Relaxed structures: ZrWMo4N6

A uniaxial stress strained ZrWMo4N6 along [1-100]. Positive strain is tensile. The atoms and the rest of the lattice relaxed, so that the only stress is the imposed one.

ZrWMo4N6 (P3m1), unstable to distortion according to a learned potential, relaxed in r2SCAN (VASP):
{"group": "P3m1", "cell": {"a": 2.885, "c": 17.252}, "sites": [["Mo", "1a", 0, 0, 0.168], ["Mo", "1a", 0, 0, 0.3313], ["Mo", "1a", 0, 0, 0.4951], ["Mo", "1a", 0, 0, 0.8371], ["N", "1b", "1/3", "2/3", 0.2486], ["N", "1b", "1/3", "2/3", 0.5747], ["N", "1b", "1/3", "2/3", 0.9223], ["N", "1c", "2/3", "1/3", 0.0842], ["N", "1c", "2/3", "1/3", 0.4119], ["N", "1c", "2/3", "1/3", 0.758], ["W", "1a", 0, 0, 0.0027], ["Zr", "1a", 0, 0, 0.6662]]}

ZrWMo4N6 (P3m1), -3% uniaxial strain along [1-100], relaxed in r2SCAN (VASP):
{"group": "Cm", "cell": {"a": 4.847, "b": 2.911, "c": 17.357, "beta": 90.02}, "sites": [["Mo", "2a", 0.0009, 0, 0.8369], ["Mo", "2a", 0.4992, 0.5, 0.3312], ["Mo", "2a", 0.4995, 0.5, 0.168], ["Mo", "2a", 0.4996, 0.5, 0.4953], ["N", "2a", 0.1608, 0.5, 0.4118], ["N", "2a", 0.1611, 0.5, 0.0844], ["N", "2a", 0.1627, 0.5, 0.7581], ["N", "2a", 0.3376, 0, 0.2486], ["N", "2a", 0.338, 0, 0.5745], ["N", "2a", 0.3397, 0, 0.9222], ["W", "2a", 0.0005, 0, 0.0027], ["Zr", "2a", 0.0004, 0, 0.6661]]}

ZrWMo4N6 (P3m1), -3% uniaxial strain along [1-100], relaxed in PBEsol (VASP):
{"group": "Cm", "cell": {"a": 4.812, "b": 2.89, "c": 17.257, "beta": 90.02}, "sites": [["Mo", "2a", 0.0009, 0, 0.837], ["Mo", "2a", 0.4993, 0.5, 0.3312], ["Mo", "2a", 0.4995, 0.5, 0.168], ["Mo", "2a", 0.4996, 0.5, 0.4952], ["N", "2a", 0.1609, 0.5, 0.4118], ["N", "2a", 0.1611, 0.5, 0.0848], ["N", "2a", 0.1625, 0.5, 0.7583], ["N", "2a", 0.3377, 0, 0.2487], ["N", "2a", 0.3381, 0, 0.5742], ["N", "2a", 0.3396, 0, 0.9218], ["W", "2a", 0.0004, 0, 0.0028], ["Zr", "2a", 0.0003, 0, 0.6661]]}

ZrWMo4N6 (P3m1), -1.5% uniaxial strain along [1-100], relaxed in r2SCAN (VASP):
{"group": "Cm", "cell": {"a": 4.922, "b": 2.898, "c": 17.306, "beta": 90.01}, "sites": [["Mo", "2a", 0.0004, 0, 0.837], ["Mo", "2a", 0.4997, 0.5, 0.3312], ["Mo", "2a", 0.4997, 0.5, 0.168], ["Mo", "2a", 0.4998, 0.5, 0.4952], ["N", "2a", 0.1638, 0.5, 0.4119], ["N", "2a", 0.1639, 0.5, 0.0843], ["N", "2a", 0.1647, 0.5, 0.758], ["N", "2a", 0.3354, 0, 0.2486], ["N", "2a", 0.3356, 0, 0.5747], ["N", "2a", 0.3365, 0, 0.9222], ["W", "2a", 0.0002, 0, 0.0027], ["Zr", "2a", 0.0002, 0, 0.6661]]}

ZrWMo4N6 (P3m1), -1.5% uniaxial strain along [1-100], relaxed in PBEsol (VASP):
{"group": "Cm", "cell": {"a": 4.886, "b": 2.877, "c": 17.207, "beta": 90.01}, "sites": [["Mo", "2a", 0.0004, 0, 0.8371], ["Mo", "2a", 0.4997, 0.5, 0.168], ["Mo", "2a", 0.4997, 0.5, 0.3311], ["Mo", "2a", 0.4998, 0.5, 0.4951], ["N", "2a", 0.1639, 0.5, 0.4118], ["N", "2a", 0.164, 0.5, 0.0848], ["N", "2a", 0.1647, 0.5, 0.7582], ["N", "2a", 0.3354, 0, 0.2487], ["N", "2a", 0.3356, 0, 0.5743], ["N", "2a", 0.3364, 0, 0.9218], ["W", "2a", 0.0002, 0, 0.0028], ["Zr", "2a", 0.0002, 0, 0.6661]]}

ZrWMo4N6 (P3m1), +1.5% uniaxial strain along [1-100], relaxed in r2SCAN (VASP):
{"group": "Cm", "cell": {"a": 5.072, "b": 2.874, "c": 17.197, "beta": 90.01}, "sites": [["Mo", "2a", 0.0004, 0, 0.8372], ["Mo", "2a", 0.4997, 0.5, 0.168], ["Mo", "2a", 0.4999, 0.5, 0.4951], ["Mo", "2a", 0.4999, 0.5, 0.3313], ["N", "2a", 0.1685, 0.5, 0.2487], ["N", "2a", 0.1687, 0.5, 0.5748], ["N", "2a", 0.1696, 0.5, 0.9223], ["N", "2a", 0.3307, 0, 0.4119], ["N", "2a", 0.3309, 0, 0.084], ["N", "2a", 0.3316, 0, 0.7579], ["W", "2a", 0.5, 0.5, 0.0027], ["Zr", "2a", 0.0002, 0, 0.6662]]}

ZrWMo4N6 (P3m1), +1.5% uniaxial strain along [1-100], relaxed in PBEsol (VASP):
{"group": "Cm", "cell": {"a": 5.035, "b": 2.852, "c": 17.104, "beta": 90.01}, "sites": [["Mo", "2a", 0.0004, 0, 0.8373], ["Mo", "2a", 0.4997, 0.5, 0.168], ["Mo", "2a", 0.4999, 0.5, 0.4949], ["Mo", "2a", 0.4999, 0.5, 0.3312], ["N", "2a", 0.1686, 0.5, 0.2487], ["N", "2a", 0.1687, 0.5, 0.5744], ["N", "2a", 0.1695, 0.5, 0.922], ["N", "2a", 0.3308, 0, 0.4118], ["N", "2a", 0.3309, 0, 0.0846], ["N", "2a", 0.3315, 0, 0.7582], ["W", "2a", 0.5, 0.5, 0.0028], ["Zr", "2a", 0.0002, 0, 0.6662]]}

ZrWMo4N6 (P3m1), +3% uniaxial strain along [1-100], relaxed in r2SCAN (VASP):
{"group": "Cm", "cell": {"a": 5.147, "b": 2.863, "c": 17.142, "beta": 90.01}, "sites": [["Mo", "2a", 0.0007, 0, 0.8372], ["Mo", "2a", 0.4995, 0.5, 0.168], ["Mo", "2a", 0.4998, 0.5, 0.4949], ["Mo", "2a", 0.4998, 0.5, 0.3313], ["N", "2a", 0.1703, 0.5, 0.2487], ["N", "2a", 0.1707, 0.5, 0.5749], ["N", "2a", 0.1722, 0.5, 0.9225], ["N", "2a", 0.3283, 0, 0.4119], ["N", "2a", 0.3286, 0, 0.0839], ["N", "2a", 0.33, 0, 0.7578], ["W", "2a", 0.5, 0.5, 0.0027], ["Zr", "2a", 0.0003, 0, 0.6661]]}

ZrWMo4N6 (P3m1), +3% uniaxial strain along [1-100], relaxed in PBEsol (VASP):
{"group": "Cm", "cell": {"a": 5.109, "b": 2.841, "c": 17.051, "beta": 90.01}, "sites": [["Mo", "2a", 0.0007, 0, 0.8373], ["Mo", "2a", 0.4995, 0.5, 0.168], ["Mo", "2a", 0.4998, 0.5, 0.4949], ["Mo", "2a", 0.4999, 0.5, 0.3312], ["N", "2a", 0.1704, 0.5, 0.2487], ["N", "2a", 0.1708, 0.5, 0.5745], ["N", "2a", 0.1721, 0.5, 0.9221], ["N", "2a", 0.3284, 0, 0.4118], ["N", "2a", 0.3285, 0, 0.0845], ["N", "2a", 0.3298, 0, 0.7582], ["W", "2a", 0.4999, 0.5, 0.0028], ["Zr", "2a", 0.0003, 0, 0.6662]]}

ZrWMo4N6 (P3m1), +3% uniaxial strain along [1-100], other dimensions held, relaxed in r2SCAN (VASP):
{"group": "Cm", "cell": {"a": 5.147, "b": 2.885, "c": 17.253, "beta": 90.0}, "sites": [["Mo", "2a", 0.0006, 0, 0.1627], ["Mo", "2a", 0.4995, 0.5, 0.8319], ["Mo", "2a", 0.4998, 0.5, 0.5051], ["Mo", "2a", 0.4998, 0.5, 0.6687], ["N", "2a", 0.1694, 0.5, 0.7515], ["N", "2a", 0.1696, 0.5, 0.4253], ["N", "2a", 0.171, 0.5, 0.0773], ["N", "2a", 0.3294, 0, 0.5883], ["N", "2a", 0.3297, 0, 0.9163], ["N", "2a", 0.3309, 0, 0.2419], ["W", "2a", 0.4999, 0.5, 0.9973], ["Zr", "2a", 0.0003, 0, 0.3338]]}

ZrWMo4N6 (P3m1), +3% uniaxial strain along [1-100], other dimensions held, relaxed in PBEsol (VASP):
{"group": "Cm", "cell": {"a": 5.109, "b": 2.864, "c": 17.156, "beta": 90.0}, "sites": [["Mo", "2a", 0.0006, 0, 0.1626], ["Mo", "2a", 0.4995, 0.5, 0.832], ["Mo", "2a", 0.4998, 0.5, 0.5052], ["Mo", "2a", 0.4999, 0.5, 0.6688], ["N", "2a", 0.1695, 0.5, 0.7514], ["N", "2a", 0.1696, 0.5, 0.4257], ["N", "2a", 0.1708, 0.5, 0.0777], ["N", "2a", 0.3295, 0, 0.5884], ["N", "2a", 0.3297, 0, 0.9156], ["N", "2a", 0.3308, 0, 0.2416], ["W", "2a", 0.4999, 0.5, 0.9972], ["Zr", "2a", 0.0003, 0, 0.3338]]}
